Relaxed structures: Zr2RuPt3Si4

In Zr2RuPt3Si4 at 15 GPa, every Zr atom was replaced by Ti, V, Nb or Hf. Each began in the structure of Zr2RuPt3Si4, and the atoms and the lattice relaxed at 15 GPa within its symmetry.

Zr2RuPt3Si4 (P-4m2), at 15 GPa, relaxed in SG4 (VASP):
{"group": "P-4m2", "cell": {"a": 3.803, "c": 10.207}, "sites": [["Pt", "1b", 0.5, 0.5, 0], ["Pt", "2g", 0, 0.5, 0.6396], ["Ru", "1a", 0, 0, 0], ["Si", "1c", 0.5, 0.5, 0.5], ["Si", "1d", 0, 0, 0.5], ["Si", "2g", 0, 0.5, 0.8639], ["Zr", "2g", 0, 0.5, 0.2277]]}

Ti2RuPt3Si4 (P-4m2), at 15 GPa, relaxed in r2SCAN (VASP):
{"group": "P-4m2", "cell": {"a": 3.737, "c": 10.338}, "sites": [["Pt", "1b", 0.5, 0.5, 0], ["Pt", "2g", 0, 0.5, 0.6417], ["Ru", "1a", 0, 0, 0], ["Si", "1c", 0.5, 0.5, 0.5], ["Si", "1d", 0, 0, 0.5], ["Si", "2g", 0, 0.5, 0.8612], ["Ti", "2g", 0, 0.5, 0.2136]]}

Ti2RuPt3Si4 (P-4m2), at 15 GPa, relaxed in PBEsol (GPAW):
{"group": "P-4m2", "cell": {"a": 3.709, "c": 10.393}, "sites": [["Pt", "1b", 0.5, 0.5, 0], ["Pt", "2g", 0, 0.5, 0.6426], ["Ru", "1a", 0, 0, 0], ["Si", "1c", 0.5, 0.5, 0.5], ["Si", "1d", 0, 0, 0.5], ["Si", "2g", 0, 0.5, 0.8605], ["Ti", "2g", 0, 0.5, 0.2132]]}

V2RuPt3Si4 (P-4m2), at 15 GPa, spin-polarized, relaxed in r2SCAN (VASP):
{"group": "P-4m2", "cell": {"a": 3.733, "c": 10.29}, "sites": [["Pt", "1b", 0.5, 0.5, 0], ["Pt", "2g", 0, 0.5, 0.6407], ["Ru", "1a", 0, 0, 0], ["Si", "1c", 0.5, 0.5, 0.5], ["Si", "1d", 0, 0, 0.5], ["Si", "2g", 0, 0.5, 0.8603], ["V", "2g", 0, 0.5, 0.2071]]}

V2RuPt3Si4 (P-4m2), at 15 GPa, spin-polarized, relaxed in PBEsol (GPAW):
{"group": "P-4m2", "cell": {"a": 3.669, "c": 10.453}, "sites": [["Pt", "1b", 0.5, 0.5, 0], ["Pt", "2g", 0, 0.5, 0.6421], ["Ru", "1a", 0, 0, 0], ["Si", "1c", 0.5, 0.5, 0.5], ["Si", "1d", 0, 0, 0.5], ["Si", "2g", 0, 0.5, 0.8575], ["V", "2g", 0, 0.5, 0.2032]]}

Nb2RuPt3Si4 (P-4m2), at 15 GPa, relaxed in r2SCAN (VASP):
{"group": "P-4m2", "cell": {"a": 3.738, "c": 10.383}, "sites": [["Nb", "2g", 0, 0.5, 0.217], ["Pt", "1b", 0.5, 0.5, 0], ["Pt", "2g", 0, 0.5, 0.6401], ["Ru", "1a", 0, 0, 0], ["Si", "1c", 0.5, 0.5, 0.5], ["Si", "1d", 0, 0, 0.5], ["Si", "2g", 0, 0.5, 0.8598]]}

Nb2RuPt3Si4 (P-4m2), at 15 GPa, relaxed in PBEsol (GPAW):
{"group": "P-4m2", "cell": {"a": 3.719, "c": 10.391}, "sites": [["Nb", "2g", 0, 0.5, 0.2171], ["Pt", "1b", 0.5, 0.5, 0], ["Pt", "2g", 0, 0.5, 0.6409], ["Ru", "1a", 0, 0, 0], ["Si", "1c", 0.5, 0.5, 0.5], ["Si", "1d", 0, 0, 0.5], ["Si", "2g", 0, 0.5, 0.8594]]}

Hf2RuPt3Si4 (P-4m2), at 15 GPa, relaxed in r2SCAN (VASP):
{"group": "P-4m2", "cell": {"a": 3.791, "c": 10.327}, "sites": [["Hf", "2g", 0, 0.5, 0.2212], ["Pt", "1b", 0.5, 0.5, 0], ["Pt", "2g", 0, 0.5, 0.6405], ["Ru", "1a", 0, 0, 0], ["Si", "1c", 0.5, 0.5, 0.5], ["Si", "1d", 0, 0, 0.5], ["Si", "2g", 0, 0.5, 0.8627]]}

Hf2RuPt3Si4 (P-4m2), at 15 GPa, relaxed in PBEsol (GPAW):
{"group": "P-4m2", "cell": {"a": 3.775, "c": 10.343}, "sites": [["Hf", "2g", 0, 0.5, 0.2225], ["Pt", "1b", 0.5, 0.5, 0], ["Pt", "2g", 0, 0.5, 0.6415], ["Ru", "1a", 0, 0, 0], ["Si", "1c", 0.5, 0.5, 0.5], ["Si", "1d", 0, 0, 0.5], ["Si", "2g", 0, 0.5, 0.8628]]}

Hf2RuPt3Si4 (P-4m2), at 15 GPa, relaxed in SG4 (VASP):
{"group": "P-4m2", "cell": {"a": 3.77, "c": 10.305}, "sites": [["Hf", "2g", 0, 0.5, 0.2233], ["Pt", "1b", 0.5, 0.5, 0], ["Pt", "2g", 0, 0.5, 0.6414], ["Ru", "1a", 0, 0, 0], ["Si", "1c", 0.5, 0.5, 0.5], ["Si", "1d", 0, 0, 0.5], ["Si", "2g", 0, 0.5, 0.863]]}
